Ba2MnNiO6 (P4/mmm)

This crystal was built from Ba2MnCoO6 (P4/mmm; itself made from BaFeO3 by substitution) by replacing Co by Ni.

Method
Structure relaxed by PBE in the program Quantum ESPRESSO. Also run on that structure: r2SCAN (VASP). Relaxed separately: the machine-learned potential MACE-MPA-0.

Computing times, on virtual CPUs of a shared server
Method | k-points | One run
PBE (Quantum ESPRESSO) | 8×8×4 | 2.8 min on 8 CPUs
r2SCAN (VASP) | 8×8×4 | not given
MACE-MPA-0 | n/a | under 1 s on 1 CPU
One run is the wall time to compute the 10-atom cell from scratch, at fixed geometry with those k-points, plus any analysis of its bands, orbitals and charges, which differs between methods.

The density of states is a broadened average over interpolated bands, and can be 20% or more from the value at the Fermi level itself. PBE often misses the gap of magnetic compounds like this one. The formation energy's elemental references include antiferromagnetic fcc Mn. The spins were started parallel, and another order may lie lower.

Structure
The crystal is tetragonal (P4/mmm). Its primitive cell in POSCAR format:
Ba2MnNiO6
1.0
3.9183 0 0
0 3.9183 0
0 0 8.1027
O Mn Ni Ba
6 1 1 2
Direct
0.5 0.5 0.7663
0 0.5 0
0.5 0 0
0.5 0.5 0.2337
0 0.5 0.5
0.5 0 0.5
0.5 0.5 0
0.5 0.5 0.5
0 0 0.7486
0 0 0.2514

Stability
At 0 K, MACE-MPA-0 finds it unstable, with imaginary vibration at the zone centre (down to 147i cm⁻¹).

Properties
Formation energy (eV/atom): PBE gives −1.770
Spin moment per atom (μB): PBE gives 0.41, r2SCAN gives 0.48
Volume per atom (Å³): PBE gives 12.44, MACE-MPA-0 gives 13.08
Bulk modulus (GPa): MACE-MPA-0 gives 98
Density of states at E_F (states/eV per atom): PBE gives 0.96, r2SCAN gives 0.73

It has no band gap in PBE, and the states at the Fermi level are mainly O p and Ni d.